Computed properties of WFePtNi (P4mm)

This crystal was modelled from MoFePtNi (P4mm; itself made from NiMn by substitution) by replacing Mo by W.

Quantum ESPRESSO relaxed the cell in PBE, with GBRV 1.5 ultrasoft PBE pseudopotentials, cutoffs of 50 Ry for the orbitals and 400 Ry for the density, and Gaussian smearing of 0.1 eV. That geometry also served for LAK (VASP). A copy was also relaxed with the machine-learned potential PET-OMat-S.

Computing times, on virtual CPUs of a shared server
Method | k-points | One run
PBE (Quantum ESPRESSO) | 13×13×5 | 72 s on 8 CPUs
LAK (VASP) | 13×13×5 | not given
PET-OMat-S | n/a | under 1 s on 1 CPU
One run is the wall time to compute the 4-atom cell from scratch, at fixed geometry with those k-points, plus any analysis of its bands, orbitals and charges, which differs between methods.

Bulk WFePtNi was computed with parallel spins. At its relaxed geometry under PBE, one antiparallel start ends about 115 meV per magnetic atom higher, and no other order was tried.

data_WFePtNi
_symmetry_space_group_name_H-M 'P4mm'
_symmetry_Int_Tables_number 99
_cell_length_a 2.701
_cell_length_b 2.701
_cell_length_c 7.491
_cell_angle_alpha 90
_cell_angle_beta 90
_cell_angle_gamma 90
loop_
_atom_site_label
_atom_site_fract_x
_atom_site_fract_y
_atom_site_fract_z
Fe1 0 0 0.4842
Ni1 0.5 0.5 0.2584
W1 0 0 0.0161
Pt1 0.5 0.5 0.7414

At 0 K, PET-OMat-S finds no imaginary vibration in a supercell of 64 atoms.

Property | Method and value
Formation energy (eV/atom) | PBE gives −0.086, PET-OMat-S gives −0.072
Spin moment per atom (μB) | PBE gives 0.84, LAK gives 1.04
Volume per atom (Å³) | PBE gives 13.66, PET-OMat-S gives 13.66
Bulk modulus (GPa) | PET-OMat-S gives 220

It has no band gap in PBE, and the states at the Fermi level are mainly Fe d, Ni d and W d. The force field EAM has no result, as it relaxes the crystal to another structure.